Computed properties of In2B3NSb4 (R3m)

In2B3NSb4 was modelled from In2Ga3NSb4 (R3m; itself made from GaSb by substitution) by replacing Ga by B.

How was it computed?
The geometry is from r2SCAN (VASP, 520 eV cutoff) under symmetry constraints. Values from PBEsol (VASP) and the machine-learned potential MACE-MPA-0 follow a separate relaxation.

Computing times, on virtual CPUs of a shared Intel Xeon server
Method | k-points | One run
r2SCAN (VASP) | 8×8×8 | 4.3 min on 4 CPUs
PBEsol (VASP) | 8×8×8 | 3.4 min on 2 CPUs
MACE-MPA-0 | n/a | under 1 s on 1 CPU
One run is the wall time to compute the 10-atom cell from scratch, at fixed geometry with those k-points, plus any analysis of its bands, orbitals and charges, which differs between methods.

An atom moved by 1.7 Å as the cell relaxed, so its bonds may not be those that it was built with. The cell's proportions changed by 56% as it relaxed. A machine-learned potential finds that this structure, once disturbed, distorts and gains at least 338 meV per atom. The density of states is a broadened average over interpolated bands, and can be 20% or more from the value at the Fermi level itself.

Where are the atoms?
The crystal is trigonal (R3m). Its primitive cell in fractional coordinates:
a, b, c = 3.316, 3.316, 21.73 Å; α, β, γ = 94.38°, 90°, 120°
N 0.168 0.3359 0.5039
B 0.8258 0.6517 0.4775
B 0.1909 0.3819 0.5728
B 0.5751 0.1502 0.7253
In 0.975 0.95 0.925
In 0.4028 0.8056 0.2084
Sb 0.3557 0.7115 0.0672
Sb 0.7906 0.5812 0.3719
Sb 0.5411 0.0821 0.6232
Sb 0.925 0.85 0.775

What is known of its stability?
At 0 K, MACE-MPA-0 finds it unstable, with imaginary vibration at the zone centre (down to 264i cm⁻¹). In r2SCAN it is unstable against its elements.

What does the calculation predict?
Formation energy (eV/atom): r2SCAN gives 0.490, PBEsol gives 0.467, MACE-MPA-0 gives 0.452
Volume per atom (Å³): r2SCAN gives 20.61, PBEsol gives 19.82, MACE-MPA-0 gives 20.21
Density of states at E_F (states/eV per atom): r2SCAN gives 0.25, PBEsol gives 0.28

It has no band gap in r2SCAN, and the states at the Fermi level are mainly Sb p and B p.